Relaxed structures: In2GaAs2Sb

Films of In2GaAs2Sb with (010) faces were cut to different thicknesses. Each has the bulk's composition, and bare surfaces. Indices refer to the conventional cell of the ordered crystal (Cm). The in-plane lattice was held at the bulk's, and all atoms relaxed.

The (010) surface of In2GaAs2Sb (Cm), 4.3 Å film, relaxed in r2SCAN (VASP):
12
Lattice="12.9931 -0.0004 0 -0.0265 6.117 0 0 0 15.1499" pbc="T T F"
Sb 2.021 3.372 6.023
As 6.521 3.141 6.327
As 10.899 3.357 6.334
In 4.383 4.378 7.21
Ga 12.897 4.411 7.235
In 8.656 4.28 7.362
In 2.172 1.222 7.788
In 10.893 1.319 7.94
Ga 6.414 1.352 7.915
As 0.037 0.082 8.823
As 4.416 0.298 8.816
Sb 8.531 0.313 9.127

The (010) surface of In2GaAs2Sb (Cm), 4.3 Å film, relaxed in PBEsol (VASP):
12
Lattice="12.9458 -0.0002 0 -0.0263 6.0912 0 0 0 15.1499" pbc="T T F"
Sb 2.012 3.36 6.037
As 6.495 3.136 6.297
As 10.864 3.343 6.317
In 4.368 4.356 7.221
Ga 12.848 4.391 7.259
In 8.625 4.255 7.361
In 2.166 1.21 7.789
Ga 6.388 1.345 7.891
In 10.854 1.311 7.928
As 4.404 0.297 8.833
As 0.035 0.091 8.853
Sb 8.498 0.314 9.113

The (010) surface of In2GaAs2Sb (Cm), 6.4 Å film, relaxed in r2SCAN (VASP):
18
Lattice="12.9931 -0.0004 0 -0.0265 6.117 0 0 0 17.2998" pbc="T T F"
Sb 2.014 3.097 6.112
As 10.965 3.11 6.265
As 6.458 2.892 6.373
In 8.666 4.236 6.849
In 4.381 4.427 6.877
Ga 12.883 4.415 6.958
As 12.982 0.087 8.65
As 4.432 0.294 8.65
Sb 8.57 0.295 8.65
In 2.15 1.713 8.65
In 10.948 1.849 8.65
Ga 6.392 1.869 8.65
Ga 12.883 4.415 10.342
In 4.381 4.427 10.423
In 8.666 4.236 10.45
As 6.458 2.892 10.927
As 10.965 3.11 11.035
Sb 2.014 3.097 11.188

The (010) surface of In2GaAs2Sb (Cm), 6.4 Å film, relaxed in PBEsol (VASP):
18
Lattice="12.9458 -0.0002 0 -0.0263 6.0912 0 0 0 17.2998" pbc="T T F"
Sb 2.003 3.074 6.12
As 10.924 3.093 6.257
As 6.438 2.866 6.368
In 8.635 4.214 6.874
In 4.364 4.392 6.897
Ga 12.835 4.396 6.979
As 12.934 0.11 8.65
As 4.415 0.293 8.65
Sb 8.543 0.309 8.65
In 2.148 1.721 8.65
Ga 6.366 1.873 8.65
In 10.91 1.874 8.65
Ga 12.835 4.396 10.321
In 8.635 4.214 10.425
In 4.364 4.392 10.403
As 6.438 2.866 10.932
As 10.924 3.093 11.043
Sb 2.003 3.074 11.179

The (010) surface of In2GaAs2Sb (Cm), 8.6 Å film, relaxed in r2SCAN (VASP):
24
Lattice="12.9931 -0.0004 0 -0.0265 6.117 0 0 0 19.4496" pbc="T T F"
Sb 2 3.146 6.05
As 10.964 3.113 6.264
As 6.466 2.869 6.366
In 8.663 4.174 6.967
In 4.386 4.34 6.997
Ga 12.874 4.356 7.089
In 2.145 1.571 8.426
In 10.943 1.747 8.543
Ga 6.403 1.743 8.551
As 4.439 0.229 8.687
Sb 8.573 0.214 8.718
As 12.976 0.021 8.757
As 6.466 3.079 10.693
Sb 2.063 3.273 10.731
As 10.922 3.287 10.762
In 4.433 4.806 10.906
Ga 12.887 4.802 10.898
In 8.628 4.629 11.024
Ga 6.391 1.298 12.361
In 2.18 1.116 12.482
In 10.896 1.282 12.453
As 12.95 5.928 13.084
As 4.481 0.055 13.186
Sb 8.51 0.087 13.399

The (010) surface of In2GaAs2Sb (Cm), 8.6 Å film, relaxed in PBEsol (VASP):
24
Lattice="12.9458 -0.0002 0 -0.0263 6.0912 0 0 0 19.4496" pbc="T T F"
Sb 1.993 3.122 6.065
As 10.923 3.097 6.257
As 6.446 2.859 6.354
In 8.634 4.158 6.994
In 4.367 4.308 7.027
Ga 12.829 4.328 7.112
In 2.138 1.565 8.436
Ga 6.376 1.747 8.543
In 10.906 1.747 8.538
As 4.422 0.229 8.701
Sb 8.541 0.225 8.729
As 12.928 0.026 8.771
As 6.442 3.072 10.679
Sb 2.055 3.27 10.721
As 10.882 3.275 10.749
In 4.42 4.792 10.912
Ga 12.835 4.792 10.906
In 8.597 4.611 11.014
Ga 6.369 1.282 12.338
In 10.853 1.262 12.422
In 2.174 1.112 12.456
As 12.905 5.904 13.095
As 4.463 0.052 13.193
Sb 8.479 0.076 13.384
